Tetragonal LaNi2Sn2 from first principles

The starting structure is Materials Project mp-1078717.

VASP relaxed the atoms and the lattice in PBE, with PBE PAW potentials (Ni_pv, Sn_d, La), a 520 eV cutoff, Gaussian smearing of 0.1 eV and 6×6×3 k-points along the computed cell's own vectors. The spins are collinear and spin–orbit coupling is left out, so no moment has an orbital part. An atom's moment is the part within a sphere round it, so the atoms' moments needn't add up to the cell's.

Computing times, on virtual CPUs of a shared Intel Xeon server
Method | k-points | Work | Runs | Total CPU time
PBE (VASP) | 6×6×3 | 1 cell of 10 atoms, relaxed | 6 | 3.9 h
A total includes any relaxation, mostly from another method's geometry, and further runs for band edges, spin states, other properties or references, whose cells and meshes can differ.

A machine-learned potential finds that the relaxed structure, once disturbed, distorts and gains about 8 meV per atom or more. The PBE formation energy is against the pure elements, each relaxed by the same method, and has no fitted corrections. In a test on known compounds, such values lay typically 0.05 eV per atom from measured enthalpies, and over 0.18 in one case of ten. It doesn't show whether the crystal is stable against other compounds.

The crystal is tetragonal (P4/nmm). Its 10-atom cell in JSON:
{"lattice_angstrom": [[4.4905, 0.0, 0.0], [0.0, 4.4905, 0.0], [0.0, 0.0, 10.2126]], "species": ["Ni", "Ni", "Ni", "Ni", "Sn", "Sn", "Sn", "Sn", "La", "La"], "fractional": [[0.0, 0.0, 0.0], [0.5, 0.5, 0.0], [0.0, 0.5, 0.6279], [0.5, 0.0, 0.3721], [0.0, 0.0, 0.5], [0.5, 0.5, 0.5], [0.0, 0.5, 0.8758], [0.5, 0.0, 0.1242], [0.0, 0.5, 0.2391], [0.5, 0.0, 0.7609]]}

Spin moments in μB, in the same order of atoms:
PBE: 0.00 0.00 0.00 0.00 0.00 0.00 0.00 0.00 0.00 0.00

Property | Method and value
Net spin moment of the 10-atom cell | PBE gives 0.00 μB
Formation energy | PBE gives −0.566 eV/atom
Volume | PBE gives 20.59 Å³ per atom

In PBE the state given has no atom with a moment of 0.1 μB or more, and no gap or one of under 0.1 eV. Its spins started with sizes of 1.5 μB on Ni. The crystal was first relaxed from a start with parallel spins, and two other patterns of signs were then tried at that geometry. Both ended with much the same moments as the first. An order that wasn't tried may lie lower. The relaxation kept the symmetry of the atoms and their starting spins. Any distortions of under 0.02 Å were then averaged out.